Crystal record: Sr4Cr6WO16 (C2)

The starting structure is that of Sr4Al6WO16 (I-43m), with Al replaced by Cr.

Method
VASP relaxed the atoms and the lattice in PBE+U, with PBE PAW potentials (O, Cr_pv, Sr_sv, W_sv), a 520 eV cutoff, Gaussian smearing of 0.05 eV, U = 3.7 eV on Cr d, U = 6.2 eV on W d and 3×3×3 k-points along the computed cell's own vectors. r2SCAN was run once at that geometry, with no U, from the same starting spins. Its potential for Cr has the 3p shell in the core. The spins are collinear and spin–orbit coupling is left out, so no moment has an orbital part. An atom's moment is the part within a sphere round it, so the atoms' moments needn't add up to the cell's. In a test, such moments on V to Ni lay typically 0.2 to 0.4 μB from measured ordered moments. In a test, a search of spin orders like the one below ended with antiparallel spins for three in four known antiferromagnets, and with parallel ones for seven in eight ferromagnets.

Computing times, on virtual CPUs of a shared server
Method | k-points | Work | Runs | Total CPU time
PBE+U (VASP) | 3×3×3 | 1 cell of 27 atoms, relaxed | 28 | 22 h
r2SCAN (VASP) | 3×3×3 | 1 cell of 27 atoms, fixed geometry | 1 | 1.8 h
A total includes any relaxation, mostly from another method's geometry, and further runs for band edges, spin states, other properties or references, whose cells and meshes can differ.

A machine-learned potential finds that the relaxed structure, once disturbed, distorts and gains about 6 meV per atom or more. The PBE+U formation energy is against the pure elements, each relaxed by the same method but with no U on Cr or W. It includes the fitted corrections of Wang et al. (2021) that the Materials Project uses: −0.687 eV for each O, −1.999 eV for each Cr and −4.438 eV for each W. In a test on known compounds, such values lay typically 0.05 eV per atom from measured enthalpies, and over 0.18 in one case of ten. It doesn't show whether the crystal is stable against other compounds.

Results
Net spin moment of the 27-atom cell: PBE+U gives 0.00 μB, r2SCAN gives 0.00 μB
Formation energy: PBE+U gives −2.387 eV/atom
Volume: PBE+U gives 17.85 Å³ per atom

In PBE+U the state given has antiparallel spins that cancel, and a gap at the computed k-points. Its spins started with sizes of 4 μB on Cr. The crystal was first relaxed from a start with parallel spins, and two other patterns of signs were then tried at that geometry. The lower lay 65 meV per atom of Cr below the first state, so it was relaxed in its turn and is the one given. The first had parallel spins, with a net moment of 18.00 μB for this cell. An order that wasn't tried may lie lower. The relaxation kept the symmetry of the atoms and their starting spins. Any distortions of under 0.02 Å were then averaged out. The crystal started in the space group I-43m and ended in C2. That change may belong to this one state at 0 K, and need not be seen in a sample.

Structure
The crystal is monoclinic, C2 (No. 5), with a = 13.592 Å, b = 10.358 Å, c = 9.627 Å, β = 134.7°. These and the sites are of the conventional cell, and the computed one has 27 atoms.

Element | Site | Position | Spin moment in PBE+U (μB) | Spin moment in r2SCAN (μB)
O | 4c | 0.0105, 0.3303, 0.6945 | −0.01 | 0.00
O | 4c | 0.0112, 0.6871, 0.3322 | −0.03 | −0.01
O | 4c | 0.1764, 0.4955, 0.3539 | 0.00 | 0.00
O | 4c | 0.3060, 0.3137, 0.2948 | 0.01 | 0.01
O | 4c | 0.1693, 0.1706, 0.6579 | 0.00 | −0.03
O | 4c | 0.1731, 0.5208, 0.0014 | 0.00 | 0.00
O | 4c | 0.0418, 0.0934, 0.1900 | 0.00 | 0.00
O | 4c | 0.1480, 0.8928, 0.1033 | 0.00 | 0.00
Cr | 4c | 0.4997, 0.0061, 0.2576 | 2.80 | 2.65
Cr | 2b | 0, 0.7581, 1/2 | 2.88 | 2.79
Cr | 4c | 0.2589, 0.4947, 0.2592 | −2.81 | −2.69
Cr | 2b | 0, 0.2560, 1/2 | −2.82 | −2.68
Sr | 4c | 0.2450, 0.7558, 0.0125 | 0.00 | 0.00
Sr | 4c | 0.2254, 0.2360, 0.4621 | 0.00 | 0.00
W | 2a | 0, 0.9926, 0 | 0.00 | 0.00